Relaxed structures: KCuSe

In KCuSe, every K atom was replaced by Rb, Ag, Cs or Tl. Each began in the structure of KCuSe, and the atoms and the lattice relaxed within its symmetry.

KCuSe (P63/mmc), relaxed in r2SCAN (VASP):
{"group": "P6_3/mmc", "cell": {"a": 4.158, "c": 9.654}, "sites": [["Cu", "2c", "1/3", "2/3", 0.25], ["K", "2a", 0, 0, 0], ["Se", "2d", "1/3", "2/3", 0.75]]}

KCuSe (P63/mmc), relaxed in PBEsol (VASP):
{"group": "P6_3/mmc", "cell": {"a": 4.122, "c": 9.642}, "sites": [["Cu", "2c", "1/3", "2/3", 0.25], ["K", "2a", 0, 0, 0], ["Se", "2d", "1/3", "2/3", 0.75]]}

KCuSe (P63/mmc), relaxed in LDA (Quantum ESPRESSO):
{"group": "P6_3/mmc", "cell": {"a": 4.064, "c": 9.346}, "sites": [["Cu", "2c", "1/3", "2/3", 0.25], ["K", "2a", 0, 0, 0], ["Se", "2d", "1/3", "2/3", 0.75]]}

KCuSe (P63/mmc), relaxed in MS2 (GPAW):
{"group": "P6_3/mmc", "cell": {"a": 4.15, "c": 9.661}, "sites": [["Cu", "2c", "1/3", "2/3", 0.25], ["K", "2a", 0, 0, 0], ["Se", "2d", "1/3", "2/3", 0.75]]}

RbCuSe (P63/mmc), relaxed in r2SCAN (VASP):
{"group": "P6_3/mmc", "cell": {"a": 4.185, "c": 10.327}, "sites": [["Cu", "2c", "1/3", "2/3", 0.25], ["Rb", "2a", 0, 0, 0], ["Se", "2d", "1/3", "2/3", 0.75]]}

RbCuSe (P63/mmc), relaxed in LDA (Quantum ESPRESSO):
{"group": "P6_3/mmc", "cell": {"a": 4.085, "c": 9.994}, "sites": [["Cu", "2c", "1/3", "2/3", 0.25], ["Rb", "2a", 0, 0, 0], ["Se", "2d", "1/3", "2/3", 0.75]]}

AgCuSe (P63/mmc), unstable to distortion according to a learned potential, relaxed in LDA (Quantum ESPRESSO):
{"group": "P6_3/mmc", "cell": {"a": 4.081, "c": 6.806}, "sites": [["Ag", "2a", 0, 0, 0], ["Cu", "2c", "1/3", "2/3", 0.25], ["Se", "2d", "1/3", "2/3", 0.75]]}

CsCuSe (P63/mmc), relaxed in LDA (Quantum ESPRESSO):
{"group": "P6_3/mmc", "cell": {"a": 4.097, "c": 10.729}, "sites": [["Cs", "2a", 0, 0, 0], ["Cu", "2c", "1/3", "2/3", 0.25], ["Se", "2d", "1/3", "2/3", 0.75]]}

TlCuSe (P63/mmc), relaxed in PBEsol (VASP) (doubtful: two programs disagree under PBEsol):
{"group": "P6_3/mmc", "cell": {"a": 4.095, "c": 9.422}, "sites": [["Cu", "2c", "1/3", "2/3", 0.25], ["Se", "2d", "1/3", "2/3", 0.75], ["Tl", "2a", 0, 0, 0]]}

TlCuSe (P63/mmc), relaxed in LDA (Quantum ESPRESSO):
{"group": "P6_3/mmc", "cell": {"a": 4.044, "c": 9.198}, "sites": [["Cu", "2c", "1/3", "2/3", 0.25], ["Se", "2d", "1/3", "2/3", 0.75], ["Tl", "2a", 0, 0, 0]]}

TlCuSe (P63/mmc), relaxed in MS2 (GPAW):
{"group": "P6_3/mmc", "cell": {"a": 4.11, "c": 9.376}, "sites": [["Cu", "2c", "1/3", "2/3", 0.25], ["Se", "2d", "1/3", "2/3", 0.75], ["Tl", "2a", 0, 0, 0]]}

TlCuSe (P63/mmc), held on the lattice of KCuSe, relaxed in r2SCAN (VASP):
{"group": "P6_3/mmc", "cell": {"a": 4.158, "c": 9.652}, "sites": [["Cu", "2c", "1/3", "2/3", 0.25], ["Se", "2d", "1/3", "2/3", 0.75], ["Tl", "2a", 0, 0, 0]]}

TlCuSe (P63/mmc), held on the lattice of KCuSe, relaxed in PBEsol (VASP):
{"group": "P6_3/mmc", "cell": {"a": 4.122, "c": 9.638}, "sites": [["Cu", "2c", "1/3", "2/3", 0.25], ["Se", "2d", "1/3", "2/3", 0.75], ["Tl", "2a", 0, 0, 0]]}

TlCuSe (P63/mmc), held on the lattice of KCuSe, relaxed in LDA (Quantum ESPRESSO):
{"group": "P6_3/mmc", "cell": {"a": 4.064, "c": 9.341}, "sites": [["Cu", "2c", "1/3", "2/3", 0.25], ["Se", "2d", "1/3", "2/3", 0.75], ["Tl", "2a", 0, 0, 0]]}
